Relaxed structures: Si5C4Ge

In Si5C4Ge, every Si atom was replaced by Sn or Pb. Each began in the structure of Si5C4Ge, and the atoms and the lattice relaxed within its symmetry.

Si5C4Ge (R3m), unstable to distortion according to a learned potential, relaxed in LDA (CP2K):
{"group": "R3m", "cell": {"a": 3.017, "c": 45.823}, "sites": [["C", "3a", 0, 0, 0.0059], ["C", "3a", 0, 0, 0.3938], ["C", "3a", 0, 0, 0.618], ["C", "3a", 0, 0, 0.7817], ["Ge", "3a", 0, 0, 0.2169], ["Si", "3a", 0, 0, 0.0467], ["Si", "3a", 0, 0, 0.2708], ["Si", "3a", 0, 0, 0.4346], ["Si", "3a", 0, 0, 0.6588], ["Si", "3a", 0, 0, 0.8228]]}

Sn5C4Ge (R3m), relaxed in LDA (CP2K):
{"group": "R3m", "cell": {"a": 3.583, "c": 46.082}, "sites": [["C", "3a", 0, 0, 0.0026], ["C", "3a", 0, 0, 0.3977], ["C", "3a", 0, 0, 0.6074], ["C", "3a", 0, 0, 0.7927], ["Ge", "3a", 0, 0, 0.2029], ["Sn", "3a", 0, 0, 0.0493], ["Sn", "3a", 0, 0, 0.2594], ["Sn", "3a", 0, 0, 0.4443], ["Sn", "3a", 0, 0, 0.6544], ["Sn", "3a", 0, 0, 0.8394]]}

Pb5C4Ge (R3m), unstable to distortion according to a learned potential, relaxed in LDA (CP2K):
{"group": "R3m", "cell": {"a": 3.745, "c": 47.485}, "sites": [["C", "3a", 0, 0, 0.2066], ["C", "3a", 0, 0, 0.3932], ["C", "3a", 0, 0, 0.6022], ["C", "3a", 0, 0, 0.9977], ["Ge", "3a", 0, 0, 0.798], ["Pb", "3a", 0, 0, 0.1596], ["Pb", "3a", 0, 0, 0.3458], ["Pb", "3a", 0, 0, 0.5552], ["Pb", "3a", 0, 0, 0.7414], ["Pb", "3a", 0, 0, 0.9505]]}
